Crystal record: K3NaCu4S4 (C2/m)

K3NaCu4S4 was derived from KCuS (P63/mmc) by replacing 25% of the K by Na in an ordered pattern.

We optimised the atoms and lattice with plane-wave HSE06 in VASP, keeping the symmetry. For comparison we relaxed it with r2SCAN (VASP) and the machine-learned potential PET-MAD-S 1.6+D3(BJ).

Computing times, on virtual CPUs of a shared AMD EPYC server
Method | k-points | One run
HSE06 (VASP) | 3×3×3 | 18 min on 16 CPUs
r2SCAN (VASP) | 6×6×6 | 6.1 min on 16 CPUs
PET-MAD-S 1.6+D3(BJ) | n/a | under 1 s on 1 CPU
One run is the wall time to compute the 12-atom cell from scratch, at fixed geometry with those k-points, plus any analysis of its bands, orbitals and charges, which differs between methods. Semilocal runs correct the energies, forces and stresses of HSE06 (VASP) for a coarse k-mesh, and a single run's time leaves them out.

The formation energy's elemental references include the S8 molecule. The HSE06 k-mesh is coarse, which can put its gap about 0.1 eV off.

{"space_group": "C2/m (No. 12)", "abc_angstrom": [19.595, 3.983, 6.914], "angles": [90, 110.36, 90], "sites": [["S", "4i", 0.123, 0, 0.4565], ["S", "4i", 0.3817, 0, 0.0448], ["Na", "2a", 0, 0, 0], ["K", "2d", 0, 0.5, 0.5], ["K", "4i", 0.25, 0, 0.2504], ["Cu", "4i", 0.6197, 0, 0.2861], ["Cu", "4i", 0.1201, 0, 0.7905]]}

Band gap (eV): HSE06 gives 1.54, r2SCAN gives 0.77
Formation energy (eV/atom): HSE06 gives −0.809, r2SCAN gives −0.829, PET-MAD-S 1.6+D3(BJ) gives −0.886
Volume per atom (Å³): HSE06 gives 21.08, r2SCAN gives 20.62, PET-MAD-S 1.6+D3(BJ) gives 20.10
Bulk modulus (GPa): PET-MAD-S 1.6+D3(BJ) gives 47

In HSE06 the gap is direct in this ordered cell; the valence edge is mainly Cu d and S p. PBEsol in the program VASP disagrees on the band gap, giving 0.37 eV.

At 0 K, PET-MAD-S 1.6+D3(BJ) finds no imaginary vibration in a supercell of 48 atoms. Its HSE06 energy of mixing from KCuS and NaCuS in the P63/mmc structure is +11 meV/atom.